Relaxed structures: Cd6HgTe7

In Cd6HgTe7, every Cd atom was replaced by Mg or Zn. Each began in the structure of Cd6HgTe7, and the atoms and the lattice relaxed within its symmetry.

Cd6HgTe7 (R3m), relaxed in LDA (SIESTA):
{"group": "R3m", "cell": {"a": 4.551, "c": 77.89}, "sites": [["Cd", "3a", 0, 0, 0.1429], ["Cd", "3a", 0, 0, 0.2855], ["Cd", "3a", 0, 0, 0.4286], ["Cd", "3a", 0, 0, 0.5713], ["Cd", "3a", 0, 0, 0.7145], ["Cd", "3a", 0, 0, 0.8571], ["Hg", "3a", 0, 0, 0.9999], ["Te", "3a", 0, 0, 0.0358], ["Te", "3a", 0, 0, 0.1786], ["Te", "3a", 0, 0, 0.3213], ["Te", "3a", 0, 0, 0.4644], ["Te", "3a", 0, 0, 0.6071], ["Te", "3a", 0, 0, 0.7502], ["Te", "3a", 0, 0, 0.8928]]}

Mg6HgTe7 (R3m), relaxed in LDA (SIESTA):
{"group": "R3m", "cell": {"a": 4.545, "c": 77.553}, "sites": [["Hg", "3a", 0, 0, 0.0001], ["Mg", "3a", 0, 0, 0.1428], ["Mg", "3a", 0, 0, 0.2854], ["Mg", "3a", 0, 0, 0.4285], ["Mg", "3a", 0, 0, 0.5713], ["Mg", "3a", 0, 0, 0.7143], ["Mg", "3a", 0, 0, 0.8571], ["Te", "3a", 0, 0, 0.0362], ["Te", "3a", 0, 0, 0.1786], ["Te", "3a", 0, 0, 0.3212], ["Te", "3a", 0, 0, 0.4644], ["Te", "3a", 0, 0, 0.6071], ["Te", "3a", 0, 0, 0.7501], ["Te", "3a", 0, 0, 0.8929]]}

Zn6HgTe7 (R3m), relaxed in LDA (SIESTA):
{"group": "R3m", "cell": {"a": 4.325, "c": 74.297}, "sites": [["Hg", "3a", 0, 0, 0.9992], ["Te", "3a", 0, 0, 0.108], ["Te", "3a", 0, 0, 0.2483], ["Te", "3a", 0, 0, 0.3945], ["Te", "3a", 0, 0, 0.5349], ["Te", "3a", 0, 0, 0.6813], ["Te", "3a", 0, 0, 0.8215], ["Te", "3a", 0, 0, 0.9619], ["Zn", "3a", 0, 0, 0.1433], ["Zn", "3a", 0, 0, 0.2836], ["Zn", "3a", 0, 0, 0.4299], ["Zn", "3a", 0, 0, 0.5702], ["Zn", "3a", 0, 0, 0.7166], ["Zn", "3a", 0, 0, 0.8568]]}

Mg6HgTe7 (R3m), held on the lattice of Cd6HgTe7, relaxed in PBE (VASP):
{"group": "R3m", "cell": {"a": 4.686, "c": 80.259}, "sites": [["Hg", "3a", 0, 0, 0.0003], ["Mg", "3a", 0, 0, 0.1429], ["Mg", "3a", 0, 0, 0.2851], ["Mg", "3a", 0, 0, 0.4288], ["Mg", "3a", 0, 0, 0.5711], ["Mg", "3a", 0, 0, 0.7147], ["Mg", "3a", 0, 0, 0.857], ["Te", "3a", 0, 0, 0.0366], ["Te", "3a", 0, 0, 0.1786], ["Te", "3a", 0, 0, 0.3208], ["Te", "3a", 0, 0, 0.4645], ["Te", "3a", 0, 0, 0.6068], ["Te", "3a", 0, 0, 0.7504], ["Te", "3a", 0, 0, 0.8927]]}

Mg6HgTe7 (R3m), held on the lattice of Cd6HgTe7, relaxed in LDA (SIESTA):
{"group": "R3m", "cell": {"a": 4.551, "c": 77.891}, "sites": [["Hg", "3a", 0, 0, 0.9999], ["Mg", "3a", 0, 0, 0.1429], ["Mg", "3a", 0, 0, 0.2857], ["Mg", "3a", 0, 0, 0.4286], ["Mg", "3a", 0, 0, 0.5714], ["Mg", "3a", 0, 0, 0.7145], ["Mg", "3a", 0, 0, 0.8572], ["Te", "3a", 0, 0, 0.1072], ["Te", "3a", 0, 0, 0.2499], ["Te", "3a", 0, 0, 0.3929], ["Te", "3a", 0, 0, 0.5357], ["Te", "3a", 0, 0, 0.6788], ["Te", "3a", 0, 0, 0.8214], ["Te", "3a", 0, 0, 0.9639]]}
